Crystal record: YScGa6N8 (C2/m)

This crystal was modelled from YInGa6N8 (C2/m; itself made from YSc3N4 by substitution) by replacing In by Sc.

How was it computed?
Structure relaxed by r2SCAN in our DFT code. Also run on that structure: the hybrid PBE0+D3(BJ) (our DFT code). Relaxed separately: PBEsol (our DFT code).

Computing times, on virtual CPUs of a shared Intel Xeon (Granite Rapids) server
Method | k-points | One run
r2SCAN (our DFT code) | 6×6×3 | 2.5 min on 1 CPU
r2SCAN (VASP) | 6×6×3 | not given
PBEsol (our DFT code) | 6×6×3 | 84 s on 1 CPU
r2SCAN+D3(BJ)-ATM (our DFT code) | 6×6×3 | 68 s on 1 CPU
PBE0+D3(BJ) (our DFT code) | 4×4×2 | 4 min on 2 CPUs
One run is the wall time to compute the 16-atom cell from scratch, at fixed geometry with those k-points, plus any analysis of its bands, orbitals and charges, which differs between methods.

A machine-learned potential finds that this structure, once disturbed, distorts and gains at least 176 meV per atom.

Where are the atoms?
The crystal is monoclinic (C2/m). Its primitive cell in fractional coordinates:
a, b, c = 5.244, 5.244, 8.943 Å; α, β, γ = 115.09°, 115.09°, 50.73°
N 0.5 0.5 0
N 0.7381 0.7381 0.8702
N 0.0004 0.0004 0.7594
N 0.2705 0.2705 0.6388
N 0.5 0.5 0.5
N 0.7295 0.7295 0.3612
N 0.9996 0.9996 0.2406
N 0.2619 0.2619 0.1298
Ga 0.2511 0.2511 0.8777
Ga 0.5021 0.5021 0.7577
Ga 0.7512 0.7512 0.6313
Ga 0.2488 0.2488 0.3687
Ga 0.4979 0.4979 0.2423
Ga 0.7489 0.7489 0.1223
Y 0 0 0.5
Sc 0 0 0

What is known of its stability?
At 0 K, PBEsol finds a vibration that is very soft or unstable.

What does the calculation predict?
Band gap (eV): r2SCAN gives 0.25, PBE0+D3(BJ) gives 1.71, PBEsol gives 0.00
Formation energy (eV/atom): r2SCAN gives −0.553, PBEsol gives −0.518
Volume per atom (Å³): r2SCAN gives 10.51, PBEsol gives 10.45

The tight-binding model GFN1-xTB has no result, as it failed a test of convergence.